Relaxed structures: Ni4GeSi

In Ni4GeSi, every Ni atom was replaced by Co, Pd or Pt. Each began in the structure of Ni4GeSi, and the atoms and the lattice relaxed within its symmetry.

Pt4GeSi (Pmc21), held on the lattice of Ni4GeSi, relaxed in PBEsol (VASP):
{"group": "Pmc2_1", "cell": {"a": 3.742, "b": 7.108, "c": 4.984}, "sites": [["Ge", "2a", 0, 0.1374, 0.2966], ["Pt", "2a", 0, 0.1906, 0.8363], ["Pt", "2a", 0, 0.4485, 0.4643], ["Pt", "2b", 0.5, 0.0519, 0.5461], ["Pt", "2b", 0.5, 0.3223, 0.1578], ["Si", "2b", 0.5, 0.3588, 0.6988]]}
